Computed properties of AuAsF4 (Pmn21)

AuAsF4 was derived from AgSbF4 (Pmn21; itself made from CaH2 by substitution) by replacing Sb by Bi, then replacing Bi by As, then replacing Ag by Au.

VASP relaxed the cell in PBEsol, with PBE PAW potentials (F, As, Au), a 520 eV cutoff, Gaussian smearing of 0.1 eV. That geometry also served for r2SCAN (VASP).

Computing times, on virtual CPUs of a shared Intel Xeon server
Method | k-points | One run
PBEsol (VASP) | 9×5×4 | 3.9 min on 2 CPUs
r2SCAN (VASP) | 9×5×4 | 10 min on 2 CPUs
One run is the wall time to compute the 12-atom cell from scratch, at fixed geometry with those k-points, plus any analysis of its bands, orbitals and charges, which differs between methods.

An atom moved by 0.8 Å as the cell relaxed, so its bonds may not be those that it was built with. The cell's proportions changed by 44% as it relaxed. A machine-learned potential finds that this structure, once disturbed, distorts and gains at least 155 meV per atom. The density of states is a broadened average over interpolated bands, and can be 20% or more from the value at the Fermi level itself.

The crystal is orthorhombic (Pmn21). Its primitive cell in POSCAR format:
AuAsF4
1.0
3.0661 0 0
0 7.8798 0
0 0 7.6549
F Au As
8 2 2
Direct
0.5 0.3813 0.8696
0 0.3202 0.1293
0.5 0.6798 0.6293
0 0.6187 0.3696
0 0.0464 0.5952
0.5 0.379 0.4694
0 0.621 0.9694
0.5 0.9536 0.0952
0.5 0.002 0.3612
0 0.998 0.8612
0 0.5176 0.5754
0.5 0.4824 0.0754

Property | PBEsol | r2SCAN
Band gap (eV) | 0.00 | 0.14
Formation energy (eV/atom) | −1.350 | n/a
Volume per atom (Å³) | 15.41 | n/a
Density of states within 0.4 eV of E_F (states/eV per atom) | 0.11 | n/a

It has no band gap in PBEsol, and the states at the Fermi level are mainly Au d. The machine-learned potential PET-MAD-S 1.6 has no result, as it relaxes the parent to another structure.